Tetragonal Sr2CrTaO6 from first principles

This crystal was derived from Sr2CrTaO6 (I4/m) by rearranging the Cr and Ta atoms into a pattern of space group P4/mbm.

We optimised the atoms and lattice with plane-wave r2SCAN in VASP, keeping the symmetry. We then ran G0W0@r2SCAN (VASP) on the result. For comparison we relaxed it with PBEsol (VASP).

Computing times, on virtual CPUs of a shared Intel Xeon server
Method | k-points | One run
r2SCAN (VASP) | 4×4×3 | not given
PBEsol (VASP) | 4×4×3 | not given
LAK (VASP) | 4×4×3 | not given
TASK (VASP) | 4×4×3 | not given
r2SCANh (VASP) | 2×2×2 | not given
HSE06 (VASP) | 2×2×2 | not given
G0W0@r2SCAN (VASP) | 3×3×2 | not given
evGW0@r2SCAN (VASP) | 2×2×2 | not given
PBEsol+DMFT (w2dynamics) | 6×6×4 | 20 min on 8 CPUs
One run is the wall time to compute the 20-atom cell from scratch, at fixed geometry with those k-points, plus any analysis of its bands, orbitals and charges, which differs between methods. DMFT's k-points and times are for primitive cells, which can have fewer atoms, and one run covers its bands and all the iterations of its loop.

The G0W0@r2SCAN gap is rough, as its basis and k-mesh aren't fully converged. Bulk Sr2CrTaO6 (P4/mbm order) was computed with parallel spins. At its relaxed geometry under PBEsol, one antiparallel start ends about 220 meV per magnetic atom lower, so the moment, gap and stability given are not the ground state's.

Tetragonal, P4/mbm (No. 127), with a = 5.574 Å, c = 7.947 Å
O 4e (0, 0, 0.255), 4g (0.254, 0.246, 0), 4h (0.201, 0.299, 1/2)
Cr 2a (0, 0, 0)
Ta 2b (0, 0, 1/2)
Sr 4f (0, 1/2, 0.216)

At 0 K, the machine-learned potential PET-OMat-S finds no imaginary vibration in a supercell of 80 atoms. In r2SCAN another ordering, of space group I4/m, lies 35 meV/atom lower.

Band gap (eV): r2SCAN gives 0.39, G0W0@r2SCAN gives 1.42, PBEsol gives 0.00
Formation energy (eV/atom): r2SCAN gives −3.140, PBEsol gives −2.884
Spin moment per atom (μB): r2SCAN gives 0.30, PBEsol gives 0.29
Volume per atom (Å³): r2SCAN gives 12.34, PBEsol gives 12.10

In r2SCAN the valence edge is mainly Cr d; the conduction edge is mainly Ta d. The self-consistent evGW0@r2SCAN in the program VASP gives a band gap of 1.72 eV. The hybrid HSE06 in the program VASP disagrees on the band gap, giving 2.00 eV. Dynamical mean-field theory (PBEsol+DMFT in w2dynamics; U = 5.7 eV and J = 0.7 eV on Cr d; a static U of 8 eV on O p) describes the paramagnet at 600 K. Such results depend on U and J, and a gap is typically 0.6 eV off. The paramagnet is an insulator, whose states are 72% Cr d just below the gap and 0% just above. It has a gap of about 1.2 eV and unscreened d moments of up to 2.9 μB.

A sample of this composition has been made, with a cell that fits I4/m (Barnes et al., 2006).